Crystal record: TlFeF6 (R-3)

The starting structure is a calculated one from the Alexandria database (agm002362550).

Method
The geometry is from r2SCAN (VASP, 520 eV cutoff) under symmetry constraints. Single-point runs followed with the hybrid HSE06 (VASP). Values from PBEsol (VASP) and MS0 (VASP) follow a separate relaxation.

Computing times, on virtual CPUs of a shared AMD EPYC server
Method | k-points | One run
r2SCAN (VASP) | 8×8×8 | not given
r2SCAN (GPAW) | 8×8×8 | 17 min on 8 CPUs
PBEsol (VASP) | 8×8×8 | not given
SCAN (VASP) | 8×8×8 | not given
MS0 (VASP) | 8×8×8 | not given
B3PW91 (VASP) | 3×3×3 | not given
HSE06 (VASP) | 5×5×5 | not given
RPA@PBEsol (VASP) | n/a | not given
PBEsol+DMFT (w2dynamics) | 8×8×8 | not given
One run is the wall time to compute the 8-atom cell from scratch, at fixed geometry with those k-points, plus any analysis of its bands, orbitals and charges, which differs between methods. Semilocal runs correct the energies, forces and stresses of B3PW91 (VASP) for a coarse k-mesh, and a single run's time leaves them out. The RPA's time for a cell covers about twenty starts of its program, on the primitive cell and several k-meshes, which count as one run. DMFT's k-points and times are for primitive cells, which can have fewer atoms, and one run covers its bands and all the iterations of its loop.

Spin-orbit coupling is left out of the properties listed below, though the crystal holds Tl. MS0 is the first meta-GGA “made simple”. MS0 typically makes a semiconductor's gap 0.6 eV too narrow. The spins were started parallel, and another order may lie lower.

Structure
The crystal is trigonal (R-3). Its primitive cell in extended XYZ format, in Å:
8
Lattice="2.5724 1.4852 4.794 -2.5724 1.4852 4.794 0 -2.9703 4.794" pbc="T T T"
F -0.755 -1.376 6.067
F 0.755 1.376 8.315
F -0.814 1.342 6.067
F 0.814 -1.342 8.315
F 1.569 0.034 6.067
F -1.569 -0.034 8.315
Fe 0 0 7.191
Tl 0 0 0

Tl has 6 F at 2.18 Å; Fe has 6 F at 1.93 Å.

Properties
Property | r2SCAN | HSE06 | PBEsol | MS0
Band gap (eV) | 2.05 | 4.15 | 0.83 | 1.91
Formation energy (eV/atom) | −2.282 | n/a | −1.946 | −2.010
Spin moment per atom (μB) | 0.63 | 0.62 | 0.63 | 0.62
Volume per atom (Å³) | 13.74 | n/a | 14.21 | 14.25
Harmonic-mean electron mass (m_e) | 1.338 | n/a | 1.305 | n/a

In r2SCAN the valence edge is mainly F p and Fe d; the conduction edge is mainly Fe d. Dynamical mean-field theory (PBEsol+DMFT in w2dynamics; U = 7.2 eV and J = 0.82 eV on Fe d; a static U of 12 eV on F p) describes the paramagnet at 600 K. Such results depend on U and J, and a gap is typically 0.6 eV off. The paramagnet is an insulator, whose states are 55% Fe d just below the gap and 2% just above. It has a gap of about 4.1 eV and unscreened d moments of up to 4.8 μB.

Stability
The RPA's numerical error is about 5 meV per atom in a crystal with a clear gap and 15 in one without (40 in a magnetic metal), or at times three times that, so it doesn't resolve smaller differences. Its formation energies count from magnetic elements whose own energies can be 0.1 to 0.2 eV per atom off. In RPA@PBEsol (VASP), at the r2SCAN geometry and so with some strain energy, this crystal's formation energy from the elements is −2.051 eV/atom.